Crystal record: AlGaS2Te (Pmm2)

AlGaS2Te was built from Ga2S2Te (I41md) by making a 2 + 2 superlattice of Ga and Al (001) planes.

Method
Structure relaxed by HSE06 in the program VASP. Relaxed separately: r2SCAN (VASP) and the machine-learned potential PET-OMat-S.

Computing times, on virtual CPUs of a shared Intel Xeon server
Method | k-points | One run
HSE06 (VASP) | 2×2×2 | 6.7 min on 12 CPUs
r2SCAN (VASP) | 3×3×2 | 5.9 min on 2 CPUs
TASK (VASP) | 3×3×2 | 8.6 min on 1 CPU
DSH (VASP) | 2×2×1 | 9.8 min on 2 CPUs
PET-OMat-S | n/a | under 1 s on 1 CPU
One run is the wall time to compute the 20-atom cell from scratch, at fixed geometry with those k-points, plus any analysis of its bands, orbitals and charges, which differs between methods. One run of DSH (VASP) leaves out the run for its permittivity. Semilocal runs correct the energies, forces and stresses of HSE06 (VASP) for a coarse k-mesh, and a single run's time leaves them out.

Spin-orbit coupling is left out of the properties listed below, though the crystal holds Te. The formation energy's elemental references include the S8 molecule. Optical values are for the mean permittivity over polarisations, from direct transitions, broadened by 0.1 eV or more, and lack excitons, local fields and phonons. They have a k-mesh of their own (4×4×4), which can leave them a few per cent off. For HSE06 they come from its own bands, often on a coarser mesh. The onset of absorption is not the band gap. In tests on known crystals, it was typically 23% too low in PBEsol and 8% too low in r2SCAN, but 9% too high with the hybrid HSE06. In tests on transparent crystals, the index at 589 nm was typically 11% too high in PBEsol and 6% too high in r2SCAN, and 3 or 4% off with the hybrid HSE06. The HSE06 k-mesh is coarse, which can put its gap about 0.05 eV off.

Structure
{"space_group": "Pmm2 (No. 25)", "abc_angstrom": [7.124, 7.126, 10.223], "angles": [90, 90, 90], "sites": [["S", "2e", 0.2608, 0, 0.778], ["S", "2f", 0.2377, 0.5, 0.2776], ["S", "2h", 0.5, 0.2629, 0.527], ["S", "2g", 0, 0.2398, 0.0285], ["Al", "2f", 0.2828, 0.5, 0.4983], ["Ga", "2e", 0.2224, 0, 0.0014], ["Ga", "2h", 0.5, 0.2226, 0.7513], ["Al", "2g", 0, 0.2831, 0.2484], ["Te", "1d", 0.5, 0.5, 0.9097], ["Te", "1a", 0, 0, 0.403], ["Te", "1b", 0, 0.5, 0.653], ["Te", "1c", 0.5, 0, 0.1599]]}

Properties
Property | HSE06 | r2SCAN | PET-OMat-S
Band gap (eV) | 3.20 | 2.62 | n/a
Formation energy (eV/atom) | −0.838 | −0.873 | −0.728
Volume per atom (Å³) | 25.95 | 25.83 | 26.64
Onset of strong absorption (10 per μm), in eV | 3.60 | 3.04 | n/a
Reflectance at 589 nm (%) | 18.0 | 20.6 | n/a

In HSE06 the gap is indirect; the conduction edge is mainly Ga s and S p.

Stability
At 0 K, PBEsol in the program VASP finds no imaginary vibration at the zone centre.